Crystal record: Li4V5Cr3O16 (Cm)

The starting structure is Materials Project mp-777002.

VASP relaxed the atoms and the lattice in PBE+U, with PBE PAW potentials (Li_sv, O, V_pv, Cr_pv), a 520 eV cutoff, Gaussian smearing of 0.05 eV, U = 3.25 eV on V d, U = 3.7 eV on Cr d and 5×5×3 k-points along the computed cell's own vectors. r2SCAN was run once at that geometry, with no U, from the same starting spins. Its potential for Cr has the 3p shell in the core. The spins are collinear and spin–orbit coupling is left out, so no moment has an orbital part. An atom's moment is the part within a sphere round it, so the atoms' moments needn't add up to the cell's. In a test, such moments on V to Ni lay typically 0.2 to 0.4 μB from measured ordered moments. In a test, a search of spin orders like the one below ended with antiparallel spins for three in four known antiferromagnets, and with parallel ones for seven in eight ferromagnets.

Computing times, on virtual CPUs of a shared server
Method | k-points | Work | Runs | Total CPU time
PBE+U (VASP) | 5×5×3 | 1 cell of 28 atoms, relaxed | 4 | 12 h
r2SCAN (VASP) | 5×5×3 | 1 cell of 28 atoms, fixed geometry | 1 | 2.1 h
A total includes any relaxation, mostly from another method's geometry, and further runs for band edges, spin states, other properties or references, whose cells and meshes can differ.

The PBE+U formation energy is against the pure elements, each relaxed by the same method but with no U on V or Cr. It includes the fitted corrections of Wang et al. (2021) that the Materials Project uses: −0.687 eV for each O, −1.700 eV for each V and −1.999 eV for each Cr. In a test on known compounds, such values lay typically 0.05 eV per atom from measured enthalpies, and over 0.18 in one case of ten. It doesn't show whether the crystal is stable against other compounds.

Property | Method and value
Net spin moment of the 28-atom cell | PBE+U gives 15.00 μB, r2SCAN gives 15.00 μB
Formation energy | PBE+U gives −2.456 eV/atom
Volume | PBE+U gives 10.28 Å³ per atom

In PBE+U the state given has parallel spins, and a gap at the computed k-points. Its spins started with sizes of 3 μB on V and 4 μB on Cr. The crystal was first relaxed from a start with parallel spins, and two other patterns of signs were then tried at that geometry. The first state is the one given. The nearest other had antiparallel spins that don't cancel, with a net moment of 1.00 μB for this cell, and lay 12 meV per atom of Cr or V above it. An order that wasn't tried may lie lower. The relaxation kept the symmetry of the atoms and their starting spins. Any distortions of under 0.02 Å were then averaged out.

The crystal is monoclinic (Cm). Its 28-atom cell in extended XYZ format, in Å:
28
Lattice="5.0476 -2.9856 -0.0056 5.0476 2.9856 -0.0056 -0.1592 0 9.5547" pbc="T T T"
Li 6.708 0 0.974
Li 0.042 0 0.029
Li 9.968 0 4.826
Li 3.276 0 5.792
O 5.697 1.515 3.772
O 5.147 0 6.338
O 6.721 0 8.564
O 9.958 0 6.62
O 9.992 0 1.772
O 5.697 -1.515 3.772
O 7.421 1.311 6.298
O 7.421 -1.311 6.298
O 1.627 0 8.675
O 8.321 0 3.748
O 2.61 1.328 1.532
O 2.61 -1.328 1.532
O 3.328 0 3.778
O 4.108 1.486 8.651
O 4.792 0 1.486
O 4.108 -1.486 8.651
V 4.09 1.488 2.717
V 6.596 0 4.908
V 8.252 0 7.47
V 3.412 0 0.062
V 4.09 -1.488 2.717
Cr 5.801 1.453 7.521
Cr 5.801 -1.453 7.521
Cr 1.627 0 2.733

Spin moments in μB, in the same order of atoms:
PBE+U: 0.00 0.00 0.00 0.00 −0.06 −0.06 −0.05 −0.04 0.00 −0.06 −0.02 −0.02 −0.06 −0.02 −0.05 −0.05 0.00 −0.02 −0.02 −0.02 1.07 1.90 1.05 1.10 1.07 2.94 2.94 2.93
r2SCAN: 0.00 0.00 0.00 0.00 −0.06 −0.05 −0.03 −0.02 0.02 −0.06 −0.01 −0.01 −0.06 −0.02 −0.05 −0.05 0.02 −0.02 −0.02 −0.02 1.12 1.77 1.11 1.16 1.12 2.86 2.86 2.83